Crystal record: Ba3Mg6CuAg2In3 (Fmm2)

Ba3Mg6CuAg2In3 was built from BaMg2AgIn (I4mm) by replacing 33.3% of the Ag by Cu in an ordered pattern.

Method
We optimised the atoms and lattice with plane-wave PBEsol in Quantum ESPRESSO, keeping the symmetry. We then ran r2SCAN (VASP) on the result. For comparison we relaxed it with the machine-learned potential PET-OMAD-S.

Computing times, on virtual CPUs of a shared Intel Xeon server
Method | k-points | One run
PBEsol (Quantum ESPRESSO) | 6×6×6 | 7.2 min on 16 CPUs
r2SCAN (VASP) | 6×6×6 | not given
PET-OMAD-S | n/a | under 1 s on 1 CPU
One run is the wall time to compute the 15-atom cell from scratch, at fixed geometry with those k-points, plus any analysis of its bands, orbitals and charges, which differs between methods.

The density of states is a broadened average over interpolated bands, and can be 20% or more from the value at the Fermi level itself.

Structure
The crystal is orthorhombic (Fmm2). Its primitive cell in POSCAR format:
Ba3Mg6CuAg2In3
1.0
-4.8896 -4.8896 0
2.4448 2.4448 5.6021
-4.9159 9.8055 0
Mg Cu Ag In Ba
6 1 2 3 3
Direct
0.398 0.4837 0.8256
0.7523 0.4837 0.5078
0.0761 0.4856 0.1667
0.9112 0.4837 0.8256
0.2392 0.4837 0.5078
0.5761 0.4856 0.1667
0.957 0.2474 0.6667
0.2968 0.2559 0.3376
0.6258 0.2559 0.9957
0.3838 0.7688 0.9989
0.7284 0.7901 0.6667
0.0516 0.7688 0.3344
0.9898 0.9809 0.9988
0.3284 0.9901 0.6667
0.6577 0.9809 0.3346

Properties
Method | Formation energy (eV/atom) | Volume per atom (Å³) | Bulk modulus (GPa) | Density of states within 0.4 eV of E_F (states/eV per atom)
PBEsol | −0.220 | 26.88 | n/a | 0.66
PET-OMAD-S | −0.216 | 27.02 | 36 | n/a
r2SCAN | n/a | n/a | n/a | 0.60

It has no band gap in PBEsol. r2SCAN-L in the program VASP has no result, as it failed a test of convergence.

Stability
At 0 K, PET-OMAD-S finds no imaginary vibration in a supercell of 60 atoms.